Relaxed structures: Y2Se3

In Y2Se3, every Y atom was replaced by La or Lu. Each began in the structure of Y2Se3, and the atoms and the lattice relaxed within its symmetry.

Y2Se3 (C2/m), relaxed in LDA (GPAW):
{"group": "C2/m", "cell": {"a": 6.924, "b": 11.984, "c": 6.852, "beta": 109.52}, "sites": [["Se", "4i", 0.2449, 0.5, 0.249], ["Se", "8j", 0.2493, 0.3353, 0.7519], ["Y", "2a", 0, 0, 0], ["Y", "2d", 0, 0.5, 0.5], ["Y", "4g", 0, 0.3318, 0]]}

La2Se3 (C2/m), relaxed in r2SCAN (VASP):
{"group": "C2/m", "cell": {"a": 7.606, "b": 13.137, "c": 7.412, "beta": 109.49}, "sites": [["La", "2a", 0, 0, 0], ["La", "2d", 0, 0.5, 0.5], ["La", "4g", 0, 0.3294, 0], ["Se", "4i", 0.2276, 0.5, 0.2351], ["Se", "8j", 0.2484, 0.3407, 0.7633]]}

La2Se3 (C2/m), relaxed in PBEsol (VASP):
{"group": "C2/m", "cell": {"a": 7.51, "b": 12.973, "c": 7.311, "beta": 109.46}, "sites": [["La", "2a", 0, 0, 0], ["La", "2d", 0, 0.5, 0.5], ["La", "4g", 0, 0.3292, 0], ["Se", "4i", 0.2289, 0.5, 0.2356], ["Se", "8j", 0.2485, 0.3402, 0.7617]]}

Lu2Se3 (C2/m), relaxed in r2SCAN (VASP):
{"group": "C2/m", "cell": {"a": 6.933, "b": 12.0, "c": 6.898, "beta": 109.57}, "sites": [["Lu", "2a", 0, 0, 0], ["Lu", "2d", 0, 0.5, 0.5], ["Lu", "4g", 0, 0.3328, 0], ["Se", "4i", 0.2425, 0.5, 0.2474], ["Se", "8j", 0.2489, 0.3363, 0.7556]]}

Lu2Se3 (C2/m), relaxed in PBEsol (VASP):
{"group": "C2/m", "cell": {"a": 6.84, "b": 11.839, "c": 6.818, "beta": 109.5}, "sites": [["Lu", "2a", 0, 0, 0], ["Lu", "2d", 0, 0.5, 0.5], ["Lu", "4g", 0, 0.333, 0], ["Se", "4i", 0.2464, 0.5, 0.2504], ["Se", "8j", 0.2492, 0.335, 0.7522]]}

Lu2Se3 (C2/m), relaxed in LDA (GPAW):
{"group": "C2/m", "cell": {"a": 6.752, "b": 11.689, "c": 6.719, "beta": 109.51}, "sites": [["Lu", "2a", 0, 0, 0], ["Lu", "2d", 0, 0.5, 0.5], ["Lu", "4g", 0, 0.3327, 0], ["Se", "4i", 0.248, 0.5, 0.2516], ["Se", "8j", 0.2493, 0.3344, 0.7506]]}

La2Se3 (C2/m), held on the lattice of Y2Se3, relaxed in r2SCAN (VASP):
{"group": "C2/m", "cell": {"a": 7.102, "b": 12.286, "c": 7.035, "beta": 109.51}, "sites": [["La", "2a", 0, 0, 0], ["La", "2d", 0, 0.5, 0.5], ["La", "4g", 0, 0.3318, 0], ["Se", "4i", 0.2433, 0, 0.7425], ["Se", "8j", 0.2498, 0.331, 0.741]]}

La2Se3 (C2/m), held on the lattice of Y2Se3, relaxed in PBEsol (VASP):
{"group": "C2/m", "cell": {"a": 7.001, "b": 12.116, "c": 6.944, "beta": 109.49}, "sites": [["La", "2a", 0, 0, 0], ["La", "2d", 0, 0.5, 0.5], ["La", "4g", 0, 0.3331, 0], ["Se", "4i", 0.238, 0, 0.7372], ["Se", "8j", 0.2497, 0.1705, 0.2618]]}
